Crystal record: Ca2TlInBr5Cl (P1)

Ca2TlInBr5Cl was modelled from Sr2TlInBr6 (R3) by replacing 16.7% of the Br by Cl in an ordered pattern, then replacing Sr by Ca.

Method
Structure relaxed by r2SCAN in our DFT code. Also run on that structure: G0W0@PBEsol (VASP). Relaxed separately: PBEsol (our DFT code).

Computing times, on virtual CPUs of a shared AMD EPYC server
Method | k-points | One run
r2SCAN (our DFT code) | 4×4×4 | 2.3 min on 1 CPU
PBEsol (our DFT code) | 4×4×4 | 79 s on 1 CPU
MGGAC (VASP) | 4×4×4 | not given
r2SCAN+SOC (our DFT code) | 4×4×4 | 2.3 min on 2 CPUs
DD-RSH-CAM (VASP) | 2×2×2 | not given
HSE06 (VASP) | 2×2×2 | not given
G0W0@PBEsol (VASP) | 2×2×2 | not given
evGW@r2SCAN (VASP) | 2×2×2 | not given
One run is the wall time to compute the 10-atom cell from scratch, at fixed geometry with those k-points, plus any analysis of its bands, orbitals and charges, which differs between methods. One run of DD-RSH-CAM (VASP) leaves out the run for its permittivity.

The G0W0@PBEsol gap is rough, as its basis and k-mesh aren't fully converged. Spin-orbit coupling is left out of the properties listed below, though the crystal holds Tl. The formation energy's elemental references include the Br2 molecule.

Structure
The crystal is triclinic, P1 (No. 1), with a = 7.765 Å, b = 7.802 Å, c = 7.803 Å, α = 92.2°, β = 118.4°, γ = 118.7°. Its sites are Cl (0.693, 0.125, 0.651); Br (0.088, 0.963, 0.630), (0.526, 0.567, 0.652), (0.086, 0.626, 0.157), (0.675, 0.053, 0.137), (0.520, 0.455, 0.151); Ca (0.587, 0.802, 0.383), (0.586, 0.288, 0.865); In (0.004, 0.503, 0.522); Tl (0.026, 0.013, 0.035).

Stability
At 0 K, r2SCAN finds no imaginary vibration at the zone centre.

Properties
Method | Band gap (eV) | Formation energy (eV/atom) | Volume per atom (Å³) | Mean static permittivity
r2SCAN | 3.84 | −1.875 | 34.24 | 13.6
G0W0@PBEsol | 5.23 | n/a | n/a | n/a
PBEsol | 3.37 | −1.659 | 33.02 | 11.6

In r2SCAN the gap is nearly direct; the valence edge is mainly Br p and In s. evGW@r2SCAN tends to overestimate gaps. The self-consistent evGW@r2SCAN in the program VASP gives a band gap of 5.99 eV.